Relaxed structures: MgCdCl4

In MgCdCl4, one Cd atom in 6 was replaced by Li or Sb. All runs used one cell of 36 atoms, in which the atoms and the lattice relaxed.

Li substituting for Cd in MgCdCl4 (C2/m), 1 in 6, spin-polarized, relaxed in PBE+D3(BJ) (VASP):
{"group": "C2/m", "cell": {"a": 15.811, "b": 11.086, "c": 11.816, "beta": 126.26}, "sites": [["Cd", "2c", 0, 0, 0.5], ["Cd", "4g", 0, 0.1734, 0], ["Cd", "4h", 0, 0.3325, 0.5], ["Cl", "4i", 0.0688, 0, 0.1903], ["Cl", "4i", 0.0693, 0.5, 0.694], ["Cl", "4i", 0.1892, 0.5, 0.0716], ["Cl", "4i", 0.193, 0, 0.5728], ["Cl", "8j", 0.069, 0.3391, 0.1896], ["Cl", "8j", 0.0709, 0.1665, 0.6952], ["Cl", "8j", 0.194, 0.1659, 0.0726], ["Cl", "8j", 0.1948, 0.3327, 0.5764], ["Li", "2b", 0, 0.5, 0], ["Mg", "4i", 0.25, 0, 0.2488], ["Mg", "8j", 0.2465, 0.3364, 0.2452]]}

Sb substituting for Cd in MgCdCl4 (C2/m), 1 in 6, spin-polarized, relaxed in PBE+D3(BJ) (VASP):
{"group": "C2/m", "cell": {"a": 16.201, "b": 11.169, "c": 11.837, "beta": 125.86}, "sites": [["Cd", "2c", 0, 0, 0.5], ["Cd", "4g", 0, 0.1657, 0], ["Cd", "4h", 0, 0.3374, 0.5], ["Cl", "4i", 0.0729, 0, 0.1937], ["Cl", "4i", 0.0729, 0.5, 0.6987], ["Cl", "4i", 0.1871, 0, 0.5691], ["Cl", "4i", 0.2247, 0.5, 0.0947], ["Cl", "8j", 0.0637, 0.1712, 0.6893], ["Cl", "8j", 0.0827, 0.3321, 0.2009], ["Cl", "8j", 0.19, 0.168, 0.0712], ["Cl", "8j", 0.1914, 0.3348, 0.5768], ["Mg", "4i", 0.2498, 0, 0.2459], ["Mg", "8j", 0.2402, 0.1659, 0.7479], ["Sb", "2b", 0, 0.5, 0]]}
